Orthorhombic Fe4NiPtB6 from first principles

This crystal was built from Fe2NiB3 (Cmcm; itself made from FeB by substitution) by making a 1 + 1 superlattice of Ni and Pt (001) planes (on the ordered crystal's own axes).

PBE: plane-wave DFT (our DFT code), gave the structure
MACE-MPA-0: machine-learned potential, relaxed for itself
r2SCAN: meta-GGA DFT (our DFT code), at the PBE geometry
LDA: plane-wave DFT (VASP), at the PBE geometry

Computing times, on virtual CPUs of a shared Intel Xeon (Granite Rapids) server
Method | k-points | One run
PBE (our DFT code) | 10×10×3 | 1.9 min on 4 CPUs
LDA (VASP) | 10×10×3 | not given
r2SCAN (our DFT code) | 10×10×3 | 4.1 min on 2 CPUs
MACE-MPA-0 | n/a | under 1 s on 1 CPU
One run is the wall time to compute the 12-atom cell from scratch, at fixed geometry with those k-points, plus any analysis of its bands, orbitals and charges, which differs between methods.

The density of states is a broadened average over interpolated bands, and can be 20% or more from the value at the Fermi level itself. The spins were started parallel, and another order may lie lower. A review of the runs doubts the density of states, as the average over energy may be far from the value at the Fermi level itself, and can even change the other way.

The crystal is orthorhombic (Amm2). Its primitive cell in POSCAR format:
Fe4NiPtB6
1.0
1.0698 -2.7292 0
-3.9665 0.0195 0
0 0 -9.38
B Fe Pt Ni
6 4 1 1
Direct
0.4275 0.8551 0.0645
0.5721 0.1441 0.25
0.4317 0.8633 0.75
0.5744 0.1488 0.9132
0.4275 0.8551 0.4355
0.5744 0.1488 0.5868
0.1365 0.273 0.073
0.8602 0.7204 0.9033
0.1365 0.273 0.427
0.8602 0.7204 0.5967
0.856 0.712 0.25
0.143 0.2861 0.75

Property | Method and value
Formation energy (eV/atom) | PBE gives −0.248, MACE-MPA-0 gives −0.210
Spin moment per atom (μB) | PBE gives 0.23, r2SCAN gives 0.46, LDA gives 0.18
Volume per atom (Å³) | PBE gives 8.45, MACE-MPA-0 gives 8.43
Bulk modulus (GPa) | MACE-MPA-0 gives 245
Density of states within 0.4 eV of E_F (states/eV per atom) | PBE gives 0.55, r2SCAN gives 0.47, LDA gives 0.63

It has no band gap in PBE, and the states at the Fermi level are mainly Fe d.

At 0 K, MACE-MPA-0 finds no imaginary vibration in a supercell of 48 atoms.